Relaxed structures: Ca3NSb

In Ca3NSb, a fraction x of the Ca atoms was replaced by Sr. Every composition used one cell of 5 atoms with 3 of these sites, and the atoms and the lattice relaxed.

Ca3NSb (Pm-3m), relaxed in LAK (VASP):
{"group": "Pm-3m", "cell": {"a": 4.888}, "sites": [["Ca", "3c", 0, 0.5, 0.5], ["N", "1b", 0.5, 0.5, 0.5], ["Sb", "1a", 0, 0, 0]]}

SrCa2NSb (P4/mmm), relaxed in PBE (Quantum ESPRESSO):
{"group": "P4/mmm", "cell": {"a": 4.903, "c": 5.165}, "sites": [["Ca", "2e", 0, 0.5, 0.5], ["N", "1d", 0.5, 0.5, 0.5], ["Sb", "1a", 0, 0, 0], ["Sr", "1c", 0.5, 0.5, 0]]}

SrCa2NSb (P4/mmm), relaxed in LAK (VASP):
{"group": "P4/mmm", "cell": {"a": 4.927, "c": 5.195}, "sites": [["Ca", "2e", 0, 0.5, 0.5], ["N", "1d", 0.5, 0.5, 0.5], ["Sb", "1a", 0, 0, 0], ["Sr", "1c", 0.5, 0.5, 0]]}

Sr2CaNSb (P4/mmm), relaxed in LAK (VASP):
{"group": "P4/mmm", "cell": {"a": 5.233, "c": 4.927}, "sites": [["Ca", "1c", 0.5, 0.5, 0], ["N", "1d", 0.5, 0.5, 0.5], ["Sb", "1a", 0, 0, 0], ["Sr", "2e", 0, 0.5, 0.5]]}

Sr3NSb (Pm-3m), relaxed in PBE (Quantum ESPRESSO):
{"group": "Pm-3m", "cell": {"a": 5.206}, "sites": [["N", "1b", 0.5, 0.5, 0.5], ["Sb", "1a", 0, 0, 0], ["Sr", "3c", 0, 0.5, 0.5]]}

Sr3NSb (Pm-3m), relaxed in LAK (VASP):
{"group": "Pm-3m", "cell": {"a": 5.234}, "sites": [["N", "1b", 0.5, 0.5, 0.5], ["Sb", "1a", 0, 0, 0], ["Sr", "3c", 0, 0.5, 0.5]]}
